Relaxed structures: HfWN2

The amount of O in HfWN2 was varied, by putting it in place of one N atom in cells of 36, 16 and 8 atoms. In each cell the atoms and the lattice relaxed.

O substituting for N in HfWN2 (P-6m2), 5.56% O, relaxed in PBE (VASP):
{"group": "R3m", "cell": {"a": 8.849, "c": 17.702}, "sites": [["Hf", "9b", 0.1097, 0.5549, 0.9437], ["Hf", "9b", 0.1109, 0.2218, 0.6113], ["Hf", "9b", 0.1111, 0.5555, 0.6115], ["N", "3a", 0, 0, 0.0352], ["N", "3a", 0, 0, 0.1871], ["N", "3a", 0, 0, 0.5194], ["N", "3a", 0, 0, 0.7019], ["N", "3a", 0, 0, 0.8545], ["N", "18c", 0.0002, 0.3328, 0.8545], ["N", "18c", 0.0003, 0.3345, 0.0349], ["O", "3a", 0, 0, 0.3619], ["W", "9b", 0.1068, 0.5534, 0.1122], ["W", "9b", 0.1093, 0.5546, 0.7779], ["W", "9b", 0.1109, 0.5555, 0.4447]]}

O substituting for N in HfWN2 (P-6m2), 12.5% O, relaxed in PBE (VASP):
{"group": "P3m1", "cell": {"a": 5.907, "c": 5.9}, "sites": [["Hf", "1c", "2/3", "1/3", 0.5035], ["Hf", "3d", 0.1676, 0.3352, 0.4984], ["N", "1a", 0, 0, 0.2258], ["N", "3d", 0.0007, 0.5003, 0.2332], ["N", "3d", 0.0008, 0.5004, 0.7702], ["O", "1a", 0, 0, 0.7512], ["W", "1c", "2/3", "1/3", 0.0028], ["W", "3d", 0.1699, 0.3398, 0.0038]]}

O substituting for N in HfWN2 (P-6m2), 25% O, relaxed in PBE (VASP) (doubtful):
8
Lattice="2.9376 0 0 -1.4688 2.544 0 0 0 12.2168" pbc="T T T"
N 0.023 1.682 1.323
Hf 1.492 0.834 2.929
O 0.023 1.682 4.322
W 1.492 0.834 6.327
N 0.023 1.682 7.67
Hf 1.492 0.834 9.231
N 0.023 1.682 10.86
W 1.492 0.834 12.198
